Relaxed structures: Mn3PtNi8

The amount of Co in Mn3PtNi8 was varied, by putting it in place of one Ni atom (site 2 of 3) in cells of 24 and 12 atoms. In each cell the atoms and the lattice relaxed.

Co substituting for Ni (site 2 of 3) in Mn3PtNi8 (P4/mmm), 6.25% Co, spin-polarized, relaxed in PBE (VASP):
{"group": "I4mm", "cell": {"a": 5.12, "c": 21.648}, "sites": [["Co", "2a", 0, 0, 0.3313], ["Mn", "4b", 0, 0.5, 0.1689], ["Mn", "4b", 0, 0.5, 0.3311], ["Mn", "4b", 0, 0.5, 0.5], ["Ni", "2a", 0, 0, 0.169], ["Ni", "2a", 0, 0, 0.6686], ["Ni", "2a", 0, 0, 0.8311], ["Ni", "8c", 0.2496, 0.2496, 0.9121], ["Ni", "8c", 0.2497, 0.2497, 0.7502], ["Ni", "8c", 0.25, 0.25, 0.0877], ["Pt", "2a", 0, 0, 0.0002], ["Pt", "2a", 0, 0, 0.4999]]}

Co substituting for Ni (site 2 of 3) in Mn3PtNi8 (P4/mmm), 12.5% Co, spin-polarized, relaxed in PBE (VASP):
12
Lattice="-3.6245 0 0 0 -3.6245 0 0 0 10.7916" pbc="T T T"
Pt -1.812 -1.812 0.004
Ni 0 -1.812 1.895
Ni -1.812 0 1.895
Ni -1.812 -1.812 3.642
Mn 0 0 3.646
Ni 0 -1.812 5.404
Ni -1.812 0 5.404
Co -1.812 -1.812 7.149
Mn 0 0 7.145
Ni 0 -1.812 8.888
Ni -1.812 0 8.888
Mn 0 0 10.789
